Cs2HgPbCl6 (Fm-3m)

This crystal was derived from Cs2MgPbCl6 (Fm-3m) by replacing Mg by Hg.

HSE06: hybrid DFT (VASP), gave the structure
r2SCAN: meta-GGA DFT (VASP), relaxed for itself
PET-MAD-S 1.6: machine-learned potential, relaxed for itself

Computing times, on virtual CPUs of a shared Intel Xeon server
Method | k-points | One run
HSE06 (VASP) | 3×3×3 | not given
r2SCAN (VASP) | 4×4×4 | not given
rSCAN (GPAW) | 4×4×4 | 8.3 min on 2 CPUs
r2SCAN50 (VASP) | 2×2×2 | not given
PET-MAD-S 1.6 | n/a | under 1 s on 1 CPU
One run is the wall time to compute the 10-atom cell from scratch, at fixed geometry with those k-points, plus any analysis of its bands, orbitals and charges, which differs between methods. Semilocal runs correct the energies, forces and stresses of HSE06 (VASP) and r2SCAN50 (VASP) for a coarse k-mesh, and a single run's time leaves them out.

A machine-learned potential finds that this structure, once disturbed, distorts and gains at least 8 meV per atom. Spin-orbit coupling is left out of the properties listed below, though the crystal holds Hg and Pb.

data_Cs2HgPbCl6
_symmetry_space_group_name_H-M 'Fm-3m'
_symmetry_Int_Tables_number 225
_cell_length_a 11.027
_cell_length_b 11.027
_cell_length_c 11.027
_cell_angle_alpha 90
_cell_angle_beta 90
_cell_angle_gamma 90
loop_
_atom_site_label
_atom_site_fract_x
_atom_site_fract_y
_atom_site_fract_z
Hg1 0 0 0.5
Cl1 0 0 0.2576
Cs1 0.25 0.25 0.25
Pb1 0 0 0

At 0 K, PBEsol in the program VASP finds it unstable, with imaginary vibration at the zone centre (down to 36i cm⁻¹).

Property | Method and value
Band gap (eV) | HSE06 gives 2.21, r2SCAN gives 1.61
Formation energy (eV/atom) | HSE06 gives −1.435, r2SCAN gives −1.583, PET-MAD-S 1.6 gives −1.618
Volume per atom (Å³) | HSE06 gives 33.52, r2SCAN gives 33.09, PET-MAD-S 1.6 gives 33.09
Bulk modulus (GPa) | PET-MAD-S 1.6 gives 28
Harmonic-mean electron mass (m_e) | r2SCAN gives 0.293
Harmonic-mean hole mass (m_e) | r2SCAN gives 0.49

In HSE06 the gap is indirect. r2SCAN50 typically makes a semiconductor's gap 2.2 eV too wide. The hybrid r2SCAN50 in the program VASP disagrees on the band gap, giving 4.74 eV.